Relaxed structures: AuInO2

The amount of N in AuInO2 was varied, by putting it in place of one O atom in cells of 28, 16 and 8 atoms. In each cell the atoms and the lattice relaxed.

AuInO2 (R-3m), relaxed in PBEsol (Quantum ESPRESSO):
{"group": "R-3m", "cell": {"a": 3.301, "c": 18.528}, "sites": [["Au", "3a", 0, 0, 0], ["In", "3b", 0, 0, 0.5], ["O", "6c", 0, 0, 0.1102]]}

N substituting for O in AuInO2 (R-3m), 7.14% N, relaxed in r2SCAN (VASP):
{"group": "R3", "cell": {"a": 8.772, "c": 18.632}, "sites": [["Au", "3a", 0, 0, 0.2876], ["Au", "9b", 0.0431, 0.807, 0.952], ["Au", "9b", 0.1383, 0.4262, 0.2864], ["In", "3a", 0, 0, 0.7866], ["In", "9b", 0.0471, 0.8132, 0.4496], ["In", "9b", 0.1442, 0.4292, 0.7864], ["N", "3a", 0, 0, 0.3945], ["O", "3a", 0, 0, 0.1761], ["O", "9b", 0.0423, 0.8041, 0.8421], ["O", "9b", 0.0457, 0.8115, 0.0617], ["O", "9b", 0.1383, 0.4227, 0.1776], ["O", "9b", 0.1419, 0.4331, 0.3959]]}

N substituting for O in AuInO2 (R-3m), 7.14% N, relaxed in PBEsol (Quantum ESPRESSO):
{"group": "R3", "cell": {"a": 8.708, "c": 18.578}, "sites": [["Au", "3a", 0, 0, 0.8552], ["Au", "9b", 0.0447, 0.2404, 0.5231], ["Au", "9b", 0.1407, 0.7089, 0.8575], ["In", "3a", 0, 0, 0.3563], ["In", "9b", 0.0483, 0.2375, 0.0229], ["In", "9b", 0.1465, 0.7137, 0.3601], ["N", "3a", 0, 0, 0.7485], ["O", "3a", 0, 0, 0.9663], ["O", "9b", 0.0419, 0.2336, 0.4138], ["O", "9b", 0.0488, 0.2437, 0.6318], ["O", "9b", 0.1373, 0.7086, 0.9673], ["O", "9b", 0.145, 0.7121, 0.748]]}

N substituting for O in AuInO2 (R-3m), 12.5% N, relaxed in r2SCAN (VASP):
{"group": "R3m", "cell": {"a": 6.623, "c": 18.654}, "sites": [["Au", "3a", 0, 0, 0.5002], ["Au", "9b", 0.0007, 0.5004, 0.5009], ["In", "3a", 0, 0, 0.0021], ["In", "9b", 0.169, 0.3379, 0.331], ["N", "3a", 0, 0, 0.6073], ["O", "3a", 0, 0, 0.3876], ["O", "9b", 0.0052, 0.5026, 0.6098], ["O", "9b", 0.1681, 0.3361, 0.7259]]}

N substituting for O in AuInO2 (R-3m), 12.5% N, relaxed in PBEsol (Quantum ESPRESSO):
{"group": "R3m", "cell": {"a": 6.574, "c": 18.6}, "sites": [["Au", "3a", 0, 0, 0.4999], ["Au", "9b", 0.1671, 0.3342, 0.8324], ["In", "3a", 0, 0, 0.9977], ["In", "9b", 0.0047, 0.5023, 0.0025], ["N", "3a", 0, 0, 0.393], ["O", "3a", 0, 0, 0.6121], ["O", "9b", 0.0025, 0.5012, 0.6073], ["O", "9b", 0.1693, 0.3386, 0.7236]]}

N substituting for O in AuInO2 (R-3m), 25% N, relaxed in r2SCAN (VASP):
8
Lattice="-1.6577 -2.8712 0 1.6577 -2.8712 0 1.6577 -0.9571 12.4522" pbc="T T T"
O 1.658 -2.871 2.05
In 0 -3.828 3.106
O 0 -1.914 4.158
Au 0 -1.914 6.215
O 1.658 -4.785 8.228
In 1.658 -2.871 9.381
N 0 -3.828 10.474
Au 0 -3.828 12.424

N substituting for O in AuInO2 (R-3m), 25% N, relaxed in PBEsol (Quantum ESPRESSO):
8
Lattice="-1.6441 -2.8477 0 1.6441 -2.8477 0 1.6441 -0.9492 12.421" pbc="T T T"
O 1.644 -2.848 2.04
In 0 -3.797 3.098
O 0 -1.898 4.152
Au 0 -1.898 6.199
O 1.644 -4.746 8.203
In 1.644 -2.848 9.363
N 0 -3.797 10.447
Au 0 -3.797 12.392
